Relaxed structures: Sc4Au2CuGa

Films of Sc4Au2CuGa with (11-20) faces were cut to different thicknesses. Each has the bulk's composition, and bare surfaces. Indices refer to the conventional cell of the ordered crystal (R-3m). On the cubic axes of the simpler crystal in which Cu and Ga aren't told apart, (11-20) is of the type {110}. The in-plane lattice was held at the bulk's, and all atoms relaxed.

The (11-20) surface of Sc4Au2CuGa (R-3m), 4.7 Å film, relaxed in r2SCAN:
16
Lattice="8.1938 0.0016 0 -2.7315 7.7231 0 0 0 15.3458" pbc="T T F"
Ga 4.097 0.001 6.341
Sc 6.824 0.962 6.474
Sc 4.065 2.914 6.467
Sc 1.397 4.811 6.467
Sc -1.362 6.762 6.474
Au 1.356 1.939 6.76
Au 4.106 5.786 6.76
Cu -1.366 3.862 6.856
Cu 0 0 8.49
Au 5.472 1.924 8.586
Au -0.009 5.801 8.586
Sc 2.763 0.95 8.879
Sc 0.004 2.901 8.872
Sc 5.458 4.824 8.872
Sc 2.699 6.775 8.879
Ga 2.731 3.862 9.005

The (11-20) surface of Sc4Au2CuGa (R-3m), 4.7 Å film, relaxed in PBEsol:
16
Lattice="8.1217 -0.0016 0 -2.7104 7.6635 0 0 0 15.3458" pbc="T T F"
Ga 4.061 -0.001 6.414
Sc 4.035 2.903 6.449
Sc 1.376 4.759 6.449
Sc 6.779 0.958 6.466
Sc -1.368 6.704 6.466
Au 1.36 1.917 6.787
Au 4.051 5.745 6.787
Cu -1.355 3.832 6.863
Cu 0 0 8.483
Au 5.407 1.913 8.559
Au 0.005 5.749 8.559
Sc 2.731 0.928 8.897
Sc -0.013 2.873 8.88
Ga 2.706 3.831 8.931
Sc 5.424 4.789 8.88
Sc 2.68 6.734 8.897

The (11-20) surface of Sc4Au2CuGa (R-3m), 7.0 Å film, relaxed in r2SCAN:
24
Lattice="8.1938 0.0016 0 -2.7315 7.7231 0 0 0 17.6916" pbc="T T F"
Ga 4.097 0.001 6.146
Sc 6.791 0.962 6.487
Sc 4.115 2.867 6.469
Sc 1.348 4.858 6.469
Sc -1.328 6.763 6.487
Au 1.37 1.905 6.707
Au 4.092 5.82 6.707
Cu -1.366 3.862 6.775
Cu 0 0 8.846
Sc 2.775 0.882 8.846
Au 5.497 2.059 8.846
Sc -0.012 2.83 8.846
Ga 2.731 3.862 8.846
Sc 5.474 4.895 8.846
Au -0.035 5.666 8.846
Sc 2.687 6.842 8.846
Cu -1.366 3.862 10.917
Au 1.37 1.905 10.984
Au 4.092 5.82 10.984
Sc 6.791 0.962 11.205
Sc 4.115 2.867 11.222
Sc 1.348 4.858 11.222
Sc -1.328 6.763 11.205
Ga 4.097 0.001 11.546

The (11-20) surface of Sc4Au2CuGa (R-3m), 7.0 Å film, relaxed in PBEsol:
24
Lattice="8.1217 -0.0016 0 -2.7104 7.6635 0 0 0 17.6916" pbc="T T F"
Ga 4.061 -0.001 6.218
Sc 6.749 0.961 6.495
Sc 4.082 2.864 6.474
Sc 1.33 4.797 6.474
Sc -1.337 6.701 6.495
Au 1.372 1.883 6.722
Au 4.039 5.779 6.722
Cu -1.355 3.832 6.79
Cu 0 0 8.846
Sc 2.746 0.87 8.846
Au 5.418 2.035 8.846
Sc -0.016 2.804 8.846
Ga 2.706 3.831 8.846
Sc 5.427 4.858 8.846
Au -0.007 5.626 8.846
Sc 2.665 6.792 8.846
Cu -1.355 3.832 10.901
Au 1.372 1.883 10.97
Au 4.039 5.779 10.97
Sc 6.749 0.961 11.197
Sc 4.082 2.864 11.217
Sc 1.33 4.797 11.217
Sc -1.337 6.701 11.197
Ga 4.061 -0.001 11.474

The (11-20) surface of Sc4Au2CuGa (R-3m), 9.4 Å film, relaxed in r2SCAN:
32
Lattice="8.1938 0.0016 0 -2.7315 7.7231 0 0 0 20.0374" pbc="T T F"
Sc 4.092 2.953 6.335
Sc 1.37 4.772 6.335
Ga 4.097 0.001 6.442
Sc 6.871 0.972 6.423
Sc -1.409 6.753 6.423
Au 1.388 1.905 6.723
Au 4.074 5.82 6.723
Cu -1.366 3.862 6.758
Cu 0 0 8.59
Au 5.396 1.981 8.562
Au 0.066 5.744 8.562
Ga 2.731 3.862 8.671
Sc 2.695 0.907 8.947
Sc -0.047 2.856 8.878
Sc 5.51 4.869 8.878
Sc 2.767 6.817 8.947
Sc 4.133 2.956 11.091
Sc 1.33 4.769 11.091
Sc 6.876 1.007 11.16
Sc -1.413 6.717 11.16
Ga 4.097 0.001 11.367
Cu -1.366 3.862 11.448
Au 1.432 1.882 11.476
Au 4.031 5.842 11.476
Cu 0 0 13.279
Au 5.44 1.958 13.314
Au 0.022 5.766 13.314
Sc -0.043 2.891 13.615
Ga 2.731 3.862 13.595
Sc 5.506 4.833 13.615
Sc 2.736 0.91 13.702
Sc 2.727 6.815 13.702

The (11-20) surface of Sc4Au2CuGa (R-3m), 9.4 Å film, relaxed in PBEsol:
32
Lattice="8.1217 -0.0016 0 -2.7104 7.6635 0 0 0 20.0374" pbc="T T F"
Sc 4.062 2.941 6.342
Sc 1.349 4.721 6.342
Sc 6.818 0.969 6.44
Sc -1.406 6.692 6.44
Ga 4.061 -0.001 6.508
Au 1.39 1.883 6.754
Cu -1.355 3.832 6.79
Au 4.021 5.779 6.754
Cu 0 0 8.593
Au 5.328 1.958 8.559
Au 0.083 5.703 8.559
Ga 2.706 3.831 8.668
Sc -0.053 2.831 8.891
Sc 5.464 4.831 8.891
Sc 2.665 0.895 8.971
Sc 2.746 6.767 8.971
Sc 6.819 0.999 11.146
Sc 4.101 2.936 11.067
Sc 1.31 4.726 11.067
Sc -1.408 6.662 11.146
Ga 4.061 -0.001 11.369
Cu -1.355 3.832 11.444
Au 1.438 1.872 11.478
Au 3.973 5.79 11.478
Cu 0 0 13.248
Au 5.376 1.947 13.283
Au 0.035 5.715 13.283
Ga 2.706 3.831 13.529
Sc -0.051 2.861 13.597
Sc 5.463 4.801 13.597
Sc 2.704 0.889 13.695
Sc 2.707 6.773 13.695

The (11-20) surface of Sc4Au2CuGa (R-3m), 11.7 Å film, relaxed in r2SCAN:
40
Lattice="8.1938 0.0016 0 -2.7315 7.7231 0 0 0 22.3833" pbc="T T F"
Ga 4.097 0.001 6.203
Sc 6.813 0.975 6.448
Sc 4.111 2.892 6.43
Sc 1.351 4.833 6.43
Sc -1.351 6.75 6.448
Au 1.348 1.927 6.691
Au 4.115 5.798 6.691
Cu -1.366 3.862 6.753
Cu 0 0 8.652
Sc 2.728 0.909 8.82
Au 5.481 2.008 8.807
Ga 2.731 3.862 8.774
Au -0.018 5.717 8.807
Sc 2.734 6.816 8.82
Sc -0.02 2.847 8.861
Sc 5.482 4.877 8.861
Ga 4.097 0.001 11.192
Sc 6.869 0.97 11.192
Au 1.416 1.891 11.192
Sc 4.128 2.919 11.192
Cu -1.366 3.862 11.192
Sc 1.334 4.806 11.192
Au 4.047 5.834 11.192
Sc -1.407 6.755 11.192
Sc -0.02 2.847 13.522
Sc 5.482 4.877 13.522
Sc 2.728 0.909 13.563
Au 5.481 2.008 13.576
Ga 2.731 3.862 13.609
Au -0.018 5.717 13.576
Sc 2.734 6.816 13.563
Cu 0 0 13.731
Cu -1.366 3.862 15.631
Au 1.348 1.927 15.692
Au 4.115 5.798 15.692
Sc 6.813 0.975 15.936
Sc -1.351 6.75 15.936
Sc 4.111 2.892 15.954
Sc 1.351 4.833 15.954
Ga 4.097 0.001 16.18

The (11-20) surface of Sc4Au2CuGa (R-3m), 11.7 Å film, relaxed in PBEsol:
40
Lattice="8.1217 -0.0016 0 -2.7104 7.6635 0 0 0 22.3833" pbc="T T F"
Ga 4.061 -0.001 6.319
Sc 6.774 0.976 6.47
Sc 4.073 2.897 6.453
Sc 1.338 4.765 6.453
Sc -1.362 6.686 6.47
Au 1.35 1.904 6.728
Au 4.062 5.758 6.728
Cu -1.355 3.832 6.802
Cu 0 0 8.66
Au 5.383 1.978 8.772
Ga 2.706 3.831 8.813
Au 0.028 5.684 8.772
Sc 2.688 0.896 8.853
Sc -0.031 2.816 8.89
Sc 5.443 4.846 8.89
Sc 2.723 6.766 8.853
Ga 4.061 -0.001 11.192
Sc 6.82 0.948 11.192
Au 1.457 1.923 11.192
Sc 4.122 2.887 11.192
Cu -1.355 3.832 11.192
Sc 1.289 4.775 11.192
Au 3.954 5.739 11.192
Sc -1.409 6.714 11.192
Sc 2.688 0.896 13.531
Sc -0.031 2.816 13.494
Sc 5.443 4.846 13.494
Sc 2.723 6.766 13.531
Au 5.383 1.978 13.612
Ga 2.706 3.831 13.571
Au 0.028 5.684 13.612
Cu 0 0 13.723
Cu -1.355 3.832 15.581
Au 1.35 1.904 15.656
Au 4.062 5.758 15.656
Sc 6.774 0.976 15.914
Sc 4.073 2.897 15.93
Sc 1.338 4.765 15.93
Sc -1.362 6.686 15.914
Ga 4.061 -0.001 16.064
